Crystal record: Rb2Fe4Zn2O7 (P42/mnm)

The starting structure is that of K2Zn6O7 (P42nm), with the Zn on one of its sites replaced by Fe, and K replaced by Rb.

VASP relaxed the atoms and the lattice in PBE+U, with PBE PAW potentials (O, Fe_pv, Zn, Rb_sv), a 520 eV cutoff, Gaussian smearing of 0.05 eV, U = 5.3 eV on Fe d and 2×2×6 k-points along the computed cell's own vectors. r2SCAN was run once at that geometry, with no U, from the same starting spins. The spins are collinear and spin–orbit coupling is left out, so no moment has an orbital part. An atom's moment is the part within a sphere round it, so the atoms' moments needn't add up to the cell's. In a test, such moments on V to Ni lay typically 0.2 to 0.4 μB from measured ordered moments. In a test, a search of spin orders like the one below ended with antiparallel spins for three in four known antiferromagnets, and with parallel ones for seven in eight ferromagnets.

Computing times, on virtual CPUs of a shared Intel Xeon server
Method | k-points | Work | Runs | Total CPU time
PBE+U (VASP) | 2×2×6 | 1 cell of 30 atoms, relaxed | 8 | 13 h
r2SCAN (VASP) | 2×2×6 | 1 cell of 30 atoms, fixed geometry | 1 | 2.2 h
A total includes any relaxation, mostly from another method's geometry, and further runs for band edges, spin states, other properties or references, whose cells and meshes can differ.

A machine-learned potential finds that the relaxed structure, once disturbed, distorts and gains about 6 meV per atom or more. The PBE+U formation energy is against the pure elements, each relaxed by the same method but with no U on Fe. It includes the fitted corrections of Wang et al. (2021) that the Materials Project uses: −0.687 eV for each O and −2.256 eV for each Fe. In a test on known compounds, such values lay typically 0.05 eV per atom from measured enthalpies, and over 0.18 in one case of ten. It doesn't show whether the crystal is stable against other compounds.

The crystal is tetragonal (P42/mnm). Its 30-atom cell in POSCAR format:
Rb2Fe4Zn2O7
1.0
10.9495 0 0
0 10.9495 0
0 0 3.6304
O Fe Zn Rb
14 8 4 4
Direct
0.0179 0.3218 0.5009
0.1782 0.5179 0.0009
0.3218 0.0179 0.5009
0.8218 0.4821 0.0009
0.6841 0.3159 0.5009
0.5 0.5 0.0009
0.1841 0.1841 0.0009
0.3159 0.6841 0.5009
0.8159 0.8159 0.0009
0.9821 0.6782 0.5009
0.4821 0.8218 0.0009
0 0 0.5009
0.6782 0.9821 0.5009
0.5179 0.1782 0.0009
0.5927 0.1468 0.5009
0.0927 0.3532 0.0009
0.1468 0.5927 0.5009
0.9073 0.6468 0.0009
0.3532 0.0927 0.0009
0.4073 0.8532 0.5009
0.6468 0.9073 0.0009
0.8532 0.4073 0.5009
0.8759 0.8759 0.5009
0.6241 0.3759 0.0009
0.1241 0.1241 0.5009
0.3759 0.6241 0.0009
0.3617 0.3617 0.5009
0.8617 0.1383 0.0009
0.6383 0.6383 0.5009
0.1383 0.8617 0.0009

Spin moments in μB, in the same order of atoms:
PBE+U: 0.03 −0.03 −0.03 −0.03 0.00 0.00 0.00 0.00 0.00 0.03 0.03 0.00 −0.03 0.03 3.69 3.69 −3.69 3.69 −3.69 3.69 −3.69 −3.69 0.00 0.00 0.00 0.00 0.00 0.00 0.00 0.00
r2SCAN: −0.06 0.06 0.06 0.06 0.00 0.00 0.00 0.00 0.00 −0.06 −0.06 0.00 0.06 −0.06 −3.53 −3.53 3.53 −3.53 3.53 −3.53 3.53 3.53 0.00 0.00 0.00 0.00 0.00 0.00 0.00 0.00

Property | Method and value
Net spin moment of the 30-atom cell | PBE+U gives 0.00 μB, r2SCAN gives 0.01 μB
Formation energy | PBE+U gives −1.528 eV/atom
Volume | PBE+U gives 14.51 Å³ per atom

In PBE+U the state given has antiparallel spins that cancel, and a gap at the computed k-points. Its spins started with sizes of 5 μB on Fe. The crystal was first relaxed from a start with parallel spins, and two other patterns of signs were then tried at that geometry. The lower lay 37 meV per atom of Fe below the first state, so it was relaxed in its turn and is the one given. The first had parallel spins, with a net moment of 32.00 μB for this cell. An order that wasn't tried may lie lower. The relaxation kept the symmetry of the atoms and their starting spins. Any distortions of under 0.02 Å were then averaged out. The crystal started in the space group P42nm and ended in P42/mnm. That change may belong to this one state at 0 K, and need not be seen in a sample.